Relaxed structures from a DFT study of Zn on Al's site in Al2O3 (R-3c)

They can include metastable forms, forms that only their symmetry keeps from distorting, and reference structures, such as a clean host or a free molecule. Many lattices were held, and may come from another functional.

A supercell with the defect (31 Al, 48 O and 1 Zn atoms, charge -1), relaxed in r2SCAN:
80
Lattice="-4.7539 -8.2341 0 -9.5079 0 0 -4.7539 -2.7447 -8.6536" pbc="T T T"
Al -14.262 -8.234 -8.409
Al -9.506 -8.217 -8.418
Al -11.872 -4.127 -8.418
Al -7.146 -4.123 -8.418
O -13.374 -9.591 -7.569
O -8.503 -9.483 -7.608
O -15.881 -8.324 -7.568
O -11.152 -8.344 -7.571
O -13.531 -6.785 -7.569
O -8.771 -6.734 -7.576
O -10.956 -5.504 -7.576
O -6.212 -5.485 -7.571
O -13.469 -4.363 -7.607
O -8.797 -4.227 -7.575
O -11.16 -2.636 -7.571
O -6.552 -2.62 -7.608
Zn -4.755 -2.744 -6.908
Al -11.891 -6.87 -6.729
Al -7.121 -6.863 -6.729
Al -9.512 -2.735 -6.729
Al -9.508 -5.489 -6.252
Al -16.663 -9.615 -6.246
Al -11.866 -9.623 -6.246
Al -14.258 -5.464 -6.246
O -14.992 -9.717 -5.404
O -12.614 -8.126 -5.405
O -7.858 -8.114 -5.401
O -15.18 -6.862 -5.404
O -10.427 -6.858 -5.405
O -12.605 -5.609 -5.401
O -7.863 -5.603 -5.406
O -10.234 -4.01 -5.406
O -8.061 -2.748 -5.401
O -10.286 -9.675 -5.337
O -5.496 -4.073 -5.337
O -12.742 -2.724 -5.337
Al -14.262 -8.234 -4.573
Al -9.512 -8.235 -4.562
Al -11.883 -4.114 -4.562
Al -7.129 -4.121 -4.562
Al -4.754 -2.745 -4.174
Al -11.886 -6.86 -4.088
Al -7.132 -6.863 -4.088
Al -9.506 -2.744 -4.088
O -10.977 -8.216 -3.218
O -6.209 -8.235 -3.244
O -13.535 -6.972 -3.243
O -8.784 -6.967 -3.249
O -11.15 -5.375 -3.249
O -6.413 -5.397 -3.218
O -8.589 -4.124 -3.249
O -3.827 -4.11 -3.243
O -11.134 -2.853 -3.217
O -6.4 -2.864 -3.242
O -8.78 -1.258 -3.244
O -4.036 -1.257 -3.243
Al -9.508 -5.489 -2.4
Al -4.745 -5.481 -2.409
Al -7.128 -1.385 -2.409
Al -2.389 -1.369 -2.409
Al -14.262 -8.234 -1.918
Al -9.518 -8.237 -1.933
Al -11.882 -4.107 -1.933
Al -7.124 -4.125 -1.933
O -12.617 -8.348 -1.071
O -7.876 -8.346 -1.109
O -5.479 -6.754 -1.071
O -10.239 -6.749 -1.085
O -12.796 -5.475 -1.109
O -8.053 -5.493 -1.084
O -10.232 -4.229 -1.084
O -5.478 -4.23 -1.08
O -7.852 -2.65 -1.11
O -3.108 -2.631 -1.08
O -10.428 -1.368 -1.071
O -5.677 -1.376 -1.079
Al -7.149 -6.871 -0.237
Al -11.884 -6.842 -0.237
Al -9.491 -2.756 -0.237
Al -4.754 -2.745 -0.238

A supercell with the defect (63 Al, 96 O and 1 Zn atoms, charge -1), relaxed in r2SCAN:
160
Lattice="9.5079 -5.4894 -4.3268 0 10.9788 -4.3268 9.5079 5.4894 4.3268" pbc="T T T"
Zn 9.507 5.489 -6.907
Al 9.51 2.772 -6.244
Al 7.153 6.846 -6.244
Al 11.86 6.85 -6.244
O 8.781 -1.478 -5.411
O 8.585 1.369 -5.41
O 11.167 2.627 -5.405
O 6.199 5.484 -5.405
O 13.538 6.751 -5.41
O 6.4 8.349 -5.41
O 11.157 8.358 -5.405
O 8.765 4.163 -5.333
O 11.028 5.51 -5.333
O 8.73 6.795 -5.333
Al 9.51 0.009 -4.57
Al 7.132 4.112 -4.559
Al 11.888 4.121 -4.559
Al 4.76 8.228 -4.57
Al 9.502 8.235 -4.559
Al 14.253 8.232 -4.57
Al 9.508 5.489 -4.168
Al 9.509 -2.726 -4.09
Al 7.131 1.372 -4.085
Al 11.885 1.376 -4.092
Al 4.757 5.487 -4.092
Al 14.262 5.49 -4.085
Al 2.392 9.596 -4.09
Al 7.13 9.607 -4.085
Al 11.881 9.605 -4.092
Al 16.622 9.598 -4.09
O 10.517 -3.992 -3.281
O 10.238 -1.24 -3.251
O 3.315 8.222 -3.251
O 0.792 9.357 -3.281
O 14.97 9.486 -3.251
O 17.215 11.104 -3.281
O 7.861 -2.852 -3.246
O 5.481 -1.256 -3.246
O 8.049 -0.001 -3.244
O 12.805 0.002 -3.249
O 5.479 1.26 -3.244
O 10.235 1.27 -3.247
O 7.843 2.838 -3.216
O 12.618 2.853 -3.244
O 5.67 4.114 -3.244
O 10.436 4.121 -3.233
O 15.184 4.115 -3.244
O 3.107 5.377 -3.249
O 7.859 5.37 -3.233
O 12.636 5.373 -3.216
O 5.49 6.97 -3.247
O 10.229 6.977 -3.233
O 14.992 6.971 -3.244
O 12.798 8.228 -3.247
O 17.555 8.234 -3.246
O 8.044 8.257 -3.216
O 5.482 9.498 -3.244
O 10.236 9.501 -3.244
O 3.108 11.086 -3.246
O 7.859 11.093 -3.244
O 12.611 11.089 -3.249
Al 7.131 -1.379 -2.4
Al 11.887 -1.38 -2.409
Al 4.754 2.745 -2.404
Al 14.261 2.745 -2.404
Al 9.507 2.756 -2.41
Al 2.369 6.864 -2.409
Al 7.141 6.856 -2.41
Al 11.875 6.856 -2.41
Al 16.644 6.866 -2.4
Al 4.748 10.982 -2.4
Al 9.508 10.978 -2.404
Al 14.267 10.984 -2.409
Al 4.753 0 -1.924
Al 9.508 0.005 -1.926
Al 14.254 0.001 -1.934
Al 2.381 4.124 -1.934
Al 7.135 4.119 -1.925
Al 11.881 4.12 -1.925
Al 16.639 4.117 -1.924
Al 4.758 8.231 -1.926
Al 9.507 8.229 -1.925
Al 14.257 8.232 -1.926
Al 11.888 12.344 -1.934
Al 7.131 12.352 -1.924
O 3.837 -1.376 -1.084
O 8.586 -1.361 -1.076
O 13.34 -1.368 -1.082
O 1.649 -0.111 -1.075
O 6.4 -0.108 -1.081
O 11.157 -0.106 -1.086
O 15.892 -0.112 -1.111
O 4.028 1.485 -1.085
O 8.781 1.484 -1.078
O 13.528 1.485 -1.092
O 18.287 1.484 -1.075
O 6.211 2.746 -1.077
O 10.964 2.746 -1.08
O 15.715 2.746 -1.085
O 1.464 2.761 -1.111
O 4.03 4.01 -1.091
O 8.779 4.006 -1.073
O 13.532 4.006 -1.077
O 1.653 5.599 -1.082
O 6.404 5.6 -1.08
O 11.157 5.6 -1.073
O 15.909 5.597 -1.081
O 3.838 6.859 -1.086
O 8.587 6.862 -1.073
O 13.339 6.863 -1.078
O 6.402 8.121 -1.078
O 11.155 8.122 -1.08
O 15.901 8.117 -1.076
O 4.036 9.712 -1.076
O 8.78 9.716 -1.077
O 13.528 9.715 -1.086
O 6.214 10.979 -1.081
O 10.965 10.973 -1.091
O 8.779 12.237 -1.085
O 13.53 12.237 -1.082
O 6.397 13.833 -1.084
O 11.166 13.82 -1.111
O 8.587 15.095 -1.075
Al 2.381 1.395 -0.236
Al 7.133 1.372 -0.24
Al 11.884 1.373 -0.245
Al 16.617 1.365 -0.236
Al 4.755 5.49 -0.245
Al 9.508 5.489 -0.237
Al 14.261 5.492 -0.24
Al 7.129 9.605 -0.24
Al 11.885 9.605 -0.245
Al 9.525 13.708 -0.236
Al 4.766 2.749 0.239
Al 9.508 2.745 0.238
Al 14.252 2.753 0.239
Al 7.131 6.862 0.238
Al 11.885 6.862 0.238
Al 9.505 10.966 0.239
O 5.68 1.37 1.081
O 10.425 1.368 1.075
O 15.143 1.399 1.083
O 7.859 2.637 1.085
O 12.606 2.636 1.072
O 3.148 2.655 1.083
O 5.487 4.233 1.071
O 10.233 4.228 1.084
O 8.053 5.492 1.084
O 12.802 5.488 1.085
O 10.237 6.748 1.084
O 5.48 6.755 1.075
O 7.862 8.343 1.085
O 12.618 8.345 1.075
O 10.43 9.6 1.072
O 7.855 10.864 1.081
O 10.233 12.415 1.083
Al 7.129 4.124 1.925
Al 11.88 4.112 1.925
Al 9.515 8.233 1.925
Al 9.508 5.489 2.413

A supercell with the defect (31 Al, 48 O and 1 Zn atoms, charge -1), relaxed in HSE06:
80
Lattice="-4.7509 -8.2288 0 -9.5018 0 0 -4.7509 -2.7429 -8.6486" pbc="T T T"
Al -14.253 -8.228 -8.404
Al -9.5 -8.212 -8.414
Al -11.864 -4.125 -8.414
Al -7.143 -4.12 -8.414
O -13.366 -9.585 -7.565
O -8.496 -9.476 -7.606
O -15.871 -8.318 -7.565
O -11.145 -8.339 -7.567
O -13.523 -6.781 -7.565
O -8.766 -6.729 -7.572
O -10.949 -5.501 -7.572
O -6.209 -5.481 -7.568
O -13.461 -4.362 -7.605
O -8.792 -4.225 -7.572
O -11.153 -2.634 -7.568
O -6.55 -2.617 -7.606
Zn -4.752 -2.742 -6.901
Al -11.884 -6.865 -6.727
Al -7.116 -6.859 -6.727
Al -9.506 -2.733 -6.727
Al -16.651 -9.608 -6.242
Al -11.86 -9.616 -6.242
Al -14.249 -5.462 -6.242
Al -9.502 -5.486 -6.248
O -14.982 -9.711 -5.402
O -12.607 -8.121 -5.402
O -7.853 -8.109 -5.399
O -15.171 -6.857 -5.402
O -10.421 -6.853 -5.403
O -12.597 -5.605 -5.399
O -7.858 -5.6 -5.403
O -10.227 -4.007 -5.404
O -8.057 -2.747 -5.399
O -10.28 -9.669 -5.335
O -5.492 -4.07 -5.334
O -12.735 -2.722 -5.334
Al -14.253 -8.229 -4.572
Al -9.507 -8.229 -4.561
Al -11.875 -4.11 -4.561
Al -7.124 -4.119 -4.561
Al -4.751 -2.743 -4.17
Al -11.879 -6.855 -4.086
Al -7.128 -6.859 -4.086
Al -9.5 -2.742 -4.086
O -10.97 -8.21 -3.217
O -6.205 -8.23 -3.243
O -13.527 -6.968 -3.243
O -8.78 -6.963 -3.248
O -11.143 -5.371 -3.249
O -6.409 -5.394 -3.216
O -8.584 -4.121 -3.249
O -3.824 -4.107 -3.241
O -11.127 -2.851 -3.216
O -6.396 -2.863 -3.241
O -8.775 -1.257 -3.243
O -4.034 -1.256 -3.241
Al -9.502 -5.486 -2.401
Al -4.742 -5.478 -2.41
Al -7.125 -1.384 -2.41
Al -2.388 -1.367 -2.41
Al -14.253 -8.229 -1.917
Al -9.513 -8.231 -1.932
Al -11.875 -4.104 -1.932
Al -7.119 -4.122 -1.932
O -12.609 -8.343 -1.071
O -7.872 -8.341 -1.111
O -10.233 -6.745 -1.085
O -5.476 -6.75 -1.072
O -12.788 -5.471 -1.111
O -8.048 -5.49 -1.085
O -10.226 -4.226 -1.085
O -5.474 -4.227 -1.08
O -7.846 -2.649 -1.111
O -3.106 -2.629 -1.08
O -10.422 -1.367 -1.071
O -5.674 -1.375 -1.08
Al -7.145 -6.867 -0.239
Al -11.877 -6.837 -0.239
Al -9.485 -2.754 -0.239
Al -4.751 -2.743 -0.24

A supercell with the defect (31 Al, 48 O and 1 Zn atoms, charge -1), relaxed in PBEsol:
80
Lattice="-4.7727 -8.2666 0 -9.5455 0 0 -4.7727 -2.7555 -8.6721" pbc="T T T"
Al -14.319 -8.266 -8.425
Al -9.544 -8.25 -8.434
Al -11.92 -4.142 -8.434
Al -7.174 -4.139 -8.434
O -13.423 -9.629 -7.586
O -8.537 -9.523 -7.622
O -15.946 -8.36 -7.585
O -11.197 -8.378 -7.589
O -13.587 -6.808 -7.586
O -8.808 -6.759 -7.593
O -10.998 -5.525 -7.593
O -6.236 -5.508 -7.589
O -13.525 -4.378 -7.621
O -8.832 -4.245 -7.592
O -11.204 -2.644 -7.589
O -6.576 -2.629 -7.622
Zn -4.774 -2.755 -6.929
Al -11.939 -6.896 -6.747
Al -7.149 -6.891 -6.747
Al -9.549 -2.746 -6.747
Al -16.73 -9.654 -6.257
Al -11.912 -9.661 -6.257
Al -14.315 -5.485 -6.258
Al -9.546 -5.511 -6.263
O -15.051 -9.758 -5.417
O -10.324 -9.715 -5.351
O -12.663 -8.157 -5.418
O -7.888 -8.145 -5.414
O -15.242 -6.888 -5.417
O -10.471 -6.885 -5.418
O -12.655 -5.633 -5.413
O -7.893 -5.627 -5.418
O -5.517 -4.086 -5.35
O -10.274 -4.024 -5.419
O -8.095 -2.759 -5.413
O -12.796 -2.735 -5.35
Al -14.319 -8.267 -4.587
Al -9.55 -8.267 -4.575
Al -11.93 -4.13 -4.575
Al -7.158 -4.138 -4.575
Al -4.773 -2.756 -4.184
Al -11.934 -6.887 -4.095
Al -7.16 -6.891 -4.095
Al -9.544 -2.755 -4.095
O -6.232 -8.268 -3.252
O -13.59 -7.002 -3.251
O -8.82 -6.996 -3.256
O -11.196 -5.394 -3.257
O -8.622 -4.14 -3.257
O -3.841 -4.125 -3.251
O -6.425 -2.877 -3.25
O -8.816 -1.261 -3.252
O -4.054 -1.261 -3.251
O -11.019 -8.247 -3.226
O -6.44 -5.416 -3.225
O -11.179 -2.867 -3.225
Al -9.546 -5.511 -2.41
Al -4.764 -5.503 -2.419
Al -7.156 -1.39 -2.419
Al -2.398 -1.374 -2.419
Al -14.319 -8.267 -1.92
Al -9.556 -8.269 -1.935
Al -11.93 -4.123 -1.935
Al -7.152 -4.14 -1.935
O -12.665 -8.383 -1.074
O -7.906 -8.381 -1.112
O -10.278 -6.775 -1.088
O -5.501 -6.779 -1.075
O -12.85 -5.497 -1.112
O -8.087 -5.514 -1.087
O -10.273 -4.248 -1.088
O -5.499 -4.248 -1.083
O -7.883 -2.658 -1.112
O -3.119 -2.64 -1.084
O -10.472 -1.374 -1.074
O -5.701 -1.381 -1.083
Al -11.93 -6.87 -0.241
Al -7.177 -6.897 -0.242
Al -9.53 -2.767 -0.241
Al -4.773 -2.756 -0.243
